Relaxed structures: Rb5Cl4I

Films of Rb5Cl4I were cut with (100) or (110) faces. Each has the bulk's composition, and bare surfaces. Indices refer to the conventional cell of the ordered crystal (I4/mmm). On the cubic axes of the simpler crystal in which Cl and I aren't told apart, (100) is of the type {110} and (110) is of the type {100}. The in-plane lattice was held at the bulk's, and all atoms relaxed.

Rb5Cl4I (I4/mmm), relaxed in PBEsol (VASP):
{"group": "I4/mmm", "cell": {"a": 4.78, "c": 33.457}, "sites": [["Cl", "4e", 0, 0, 0.103], ["Cl", "4e", 0, 0, 0.2978], ["I", "2b", 0, 0, 0.5], ["Rb", "2a", 0, 0, 0], ["Rb", "4e", 0, 0, 0.2008], ["Rb", "4e", 0, 0, 0.3938]]}

Rb5Cl4I (I4/mmm), relaxed in WC (SIESTA):
{"group": "I4/mmm", "cell": {"a": 4.788, "c": 33.537}, "sites": [["Cl", "4e", 0, 0, 0.103], ["Cl", "4e", 0, 0, 0.2978], ["I", "2b", 0, 0, 0.5], ["Rb", "2a", 0, 0, 0], ["Rb", "4e", 0, 0, 0.2009], ["Rb", "4e", 0, 0, 0.3939]]}

The (100) surface of Rb5Cl4I (I4/mmm), 9.6 Å film, relaxed in r2SCAN (VASP):
40
Lattice="33.8344 0 0 0 4.8322 0 0 0 20.1688" pbc="T T F"
I 0 2.416 5.737
Rb 3.672 2.416 6.493
Rb 30.162 2.416 6.493
Rb 16.917 2.416 6.608
Cl 6.94 2.416 6.688
Cl 26.894 2.416 6.688
Rb 10.23 2.416 6.794
Rb 23.604 2.416 6.794
Cl 13.539 2.416 6.878
Cl 20.295 2.416 6.878
Rb 0 0 8.343
Cl 3.458 0 8.627
Cl 30.376 0 8.627
Rb 6.812 0 8.824
Rb 27.022 0 8.824
Cl 10.115 0 8.936
Cl 23.719 0 8.936
Rb 13.379 0 9.057
Rb 20.455 0 9.057
I 16.917 0 9.157
I 0 2.416 11.012
Rb 3.538 2.416 11.112
Rb 30.296 2.416 11.112
Cl 6.802 2.416 11.233
Cl 27.032 2.416 11.233
Rb 10.105 2.416 11.345
Rb 23.729 2.416 11.345
Cl 13.459 2.416 11.542
Cl 20.376 2.416 11.542
Rb 16.917 2.416 11.825
Cl 3.378 0 13.291
Cl 30.457 0 13.291
Rb 6.687 0 13.375
Rb 27.147 0 13.375
Cl 9.977 0 13.48
Cl 23.857 0 13.48
Rb 0 0 13.561
Rb 13.245 0 13.676
Rb 20.589 0 13.676
I 16.917 0 14.432

The (100) surface of Rb5Cl4I (I4/mmm), 9.6 Å film, relaxed in PBEsol (VASP):
40
Lattice="33.457 0 0 0 4.7796 0 0 0 20.1688" pbc="T T F"
I 0 2.39 5.789
Rb 3.625 2.39 6.544
Rb 29.832 2.39 6.544
Cl 6.86 2.39 6.717
Rb 16.728 2.39 6.674
Cl 26.597 2.39 6.717
Rb 10.115 2.39 6.845
Rb 23.342 2.39 6.845
Cl 13.391 2.39 6.915
Cl 20.066 2.39 6.915
Rb 0 0 8.352
Cl 3.421 0 8.637
Cl 30.036 0 8.637
Rb 6.737 0 8.818
Rb 26.72 0 8.818
Cl 10.006 0 8.947
Cl 23.451 0 8.947
Rb 13.234 0 9.056
Rb 20.223 0 9.056
I 16.728 0 9.176
I 0 2.39 10.993
Rb 3.495 2.39 11.113
Rb 29.962 2.39 11.113
Cl 6.723 2.39 11.222
Cl 26.734 2.39 11.222
Rb 9.991 2.39 11.35
Rb 23.466 2.39 11.35
Cl 13.307 2.39 11.532
Cl 20.15 2.39 11.532
Rb 16.728 2.39 11.817
Cl 3.337 0 13.254
Rb 6.614 0 13.324
Rb 26.843 0 13.324
Cl 30.12 0 13.254
Rb 0 0 13.495
Cl 9.868 0 13.451
Cl 23.589 0 13.451
Rb 13.103 0 13.625
Rb 20.354 0 13.625
I 16.728 0 14.38

The (100) surface of Rb5Cl4I (I4/mmm), 9.6 Å film, relaxed in WC (SIESTA):
40
Lattice="33.5428 0 0 0 4.788 0 0 0 20.1688" pbc="T T F"
I 0 2.394 5.78
Rb 3.633 2.394 6.562
Rb 29.91 2.394 6.562
Cl 6.876 2.394 6.714
Rb 16.771 2.394 6.696
Cl 26.667 2.394 6.714
Rb 10.137 2.394 6.852
Cl 13.425 2.394 6.904
Cl 20.117 2.394 6.904
Rb 23.406 2.394 6.852
Rb 0 0 8.337
Cl 3.43 0 8.64
Cl 30.113 0 8.64
Rb 6.755 0 8.81
Rb 26.788 0 8.81
Cl 10.033 0 8.939
Cl 23.509 0 8.939
Rb 13.272 0 9.034
Rb 20.271 0 9.034
I 16.771 0 9.19
I 0 2.394 10.979
Rb 3.5 2.394 11.135
Rb 30.043 2.394 11.135
Cl 6.738 2.394 11.23
Cl 26.805 2.394 11.23
Rb 10.016 2.394 11.359
Rb 23.526 2.394 11.359
Cl 13.341 2.394 11.529
Cl 20.201 2.394 11.529
Rb 16.771 2.394 11.832
Cl 3.346 0 13.265
Rb 6.634 0 13.317
Rb 26.908 0 13.317
Cl 30.197 0 13.265
Rb 0 0 13.472
Cl 9.895 0 13.455
Cl 23.648 0 13.455
Rb 13.139 0 13.606
Rb 20.404 0 13.606
I 16.771 0 14.389

The (110) surface of Rb5Cl4I (I4/mmm), 10.1 Å film, relaxed in r2SCAN (VASP):
30
Lattice="6.8338 0 0 -3.4169 16.9172 0 0 0 19.7588" pbc="T T F"
I 0 0 6.06
Rb 3.417 0 6.264
Cl 3.417 3.47 6.603
Rb 0 3.592 6.614
Cl 0 6.843 6.607
Rb 3.417 6.786 6.602
Rb 0 10.131 6.602
Cl 3.417 10.074 6.607
Rb 3.417 13.325 6.614
Cl 0 13.447 6.603
Rb 0 0 9.879
I 3.417 0 9.879
Cl 0 3.43 9.879
Rb 3.417 3.575 9.879
Rb 0 6.79 9.879
Cl 3.417 6.836 9.879
Cl 0 10.081 9.879
Rb 3.417 10.127 9.879
Rb 0 13.342 9.879
Cl 3.417 13.487 9.879
Rb 0 3.592 13.145
Rb 3.417 13.325 13.145
Cl 3.417 3.47 13.155
Cl 0 6.843 13.152
Rb 3.417 6.786 13.157
Rb 0 10.131 13.157
Cl 3.417 10.074 13.152
Cl 0 13.447 13.155
Rb 3.417 0 13.494
I 0 0 13.699

The (110) surface of Rb5Cl4I (I4/mmm), 10.1 Å film, relaxed in PBEsol (VASP):
30
Lattice="6.7594 0 0 -3.3797 16.7285 0 0 0 19.7588" pbc="T T F"
I 0 0 6.112
Rb 3.38 0 6.316
Cl 3.38 3.434 6.637
Rb 3.38 6.71 6.642
Cl 0 6.766 6.639
Rb 0 10.019 6.642
Cl 3.38 9.963 6.639
Cl 0 13.295 6.637
Rb 0 3.552 6.653
Rb 3.38 13.177 6.653
Rb 0 0 9.879
I 3.38 0 9.879
Cl 0 3.392 9.879
Rb 3.38 3.531 9.879
Rb 0 6.717 9.879
Cl 3.38 6.757 9.879
Cl 0 9.971 9.879
Rb 3.38 10.012 9.879
Rb 0 13.197 9.879
Cl 3.38 13.336 9.879
Cl 3.38 3.434 13.122
Rb 0 3.552 13.105
Rb 3.38 6.71 13.117
Cl 0 6.766 13.12
Rb 0 10.019 13.117
Cl 3.38 9.963 13.12
Rb 3.38 13.177 13.105
Cl 0 13.295 13.122
Rb 3.38 0 13.443
I 0 0 13.647

The (110) surface of Rb5Cl4I (I4/mmm), 10.1 Å film, relaxed in WC (SIESTA):
30
Lattice="6.7712 0 0 -3.3856 16.7714 0 0 0 19.7588" pbc="T T F"
I 0 0 6.097
Rb 3.386 0 6.334
Cl 3.386 3.444 6.635
Rb 3.386 6.73 6.648
Cl 0 6.781 6.634
Rb 0 10.041 6.648
Cl 3.386 9.99 6.634
Cl 0 13.327 6.635
Rb 0 3.557 6.663
Rb 3.386 13.215 6.663
Rb 0 0 9.879
I 3.386 0 9.879
Cl 0 3.398 9.879
Rb 3.386 3.537 9.879
Rb 0 6.737 9.879
Cl 3.386 6.773 9.879
Cl 0 9.998 9.879
Rb 3.386 10.034 9.879
Rb 0 13.234 9.879
Cl 3.386 13.373 9.879
Cl 3.386 3.444 13.124
Rb 0 3.557 13.096
Rb 3.386 6.73 13.111
Cl 0 6.781 13.125
Rb 0 10.041 13.111
Cl 3.386 9.99 13.125
Rb 3.386 13.215 13.096
Cl 0 13.327 13.124
Rb 3.386 0 13.425
I 0 0 13.661
